BaNbSbO6 (P312)

This crystal was modelled from BaSb2O6 (P-31m) by replacing 50% of the Sb by Nb in an ordered pattern.

Structure relaxed by PBE in our DFT code. Also run on that structure: G0W0@PBE (VASP). Relaxed separately: the machine-learned potential MACE-MPA-0 and r2SCAN (our DFT code).

Computing times, on virtual CPUs of a shared Intel Xeon (Granite Rapids) server
Method | k-points | One run
PBE (our DFT code) | 5×5×4 | 17 s on 1 CPU
r2SCAN (our DFT code) | 5×5×4 | 28 s on 1 CPU
HSE06@PBE (GPAW) | 3×3×2 | not given
G0W0@PBE (VASP) | 2×2×2 | not given
MACE-MPA-0 | n/a | under 1 s on 1 CPU
One run is the wall time to compute the 9-atom cell from scratch, at fixed geometry with those k-points, plus any analysis of its bands, orbitals and charges, which differs between methods.

The G0W0@PBE gap is rough, as its k-mesh is coarse.

data_BaNbSbO6
_symmetry_space_group_name_H-M 'P312'
_symmetry_Int_Tables_number 149
_cell_length_a 5.417
_cell_length_b 5.417
_cell_length_c 5.744
_cell_angle_alpha 90
_cell_angle_beta 90
_cell_angle_gamma 120
loop_
_atom_site_label
_atom_site_fract_x
_atom_site_fract_y
_atom_site_fract_z
O1 0.3921 0.001 0.3039
Nb1 0.6667 0.3333 0.5
Sb1 0.3333 0.6667 0.5
Ba1 0 0 0

Ba has 6 O at 2.75 Å; Nb has 6 O at 2.01 Å; Sb has 6 O at 2.02 Å.

At 0 K, PBE finds no imaginary vibration at the zone centre.

Band gap (eV): PBE gives 2.44, G0W0@PBE gives 4.12, r2SCAN gives 3.06
Formation energy (eV/atom): PBE gives −2.328, MACE-MPA-0 gives −2.479, r2SCAN gives −2.552
Volume per atom (Å³): PBE gives 16.22, MACE-MPA-0 gives 16.51, r2SCAN gives 15.81
Bulk modulus (GPa): PBE gives 83, MACE-MPA-0 gives 79, r2SCAN gives 92
Harmonic-mean electron mass (m_e): PBE gives 0.658, r2SCAN gives 0.723
Harmonic-mean hole mass (m_e): PBE gives 2.02, r2SCAN gives 2.02
Shear modulus (GPa): PBE gives 34, MACE-MPA-0 gives 36, r2SCAN gives 38

In PBE the gap is direct; the valence edge is mainly O p; the conduction edge is mainly Nb d and Sb s.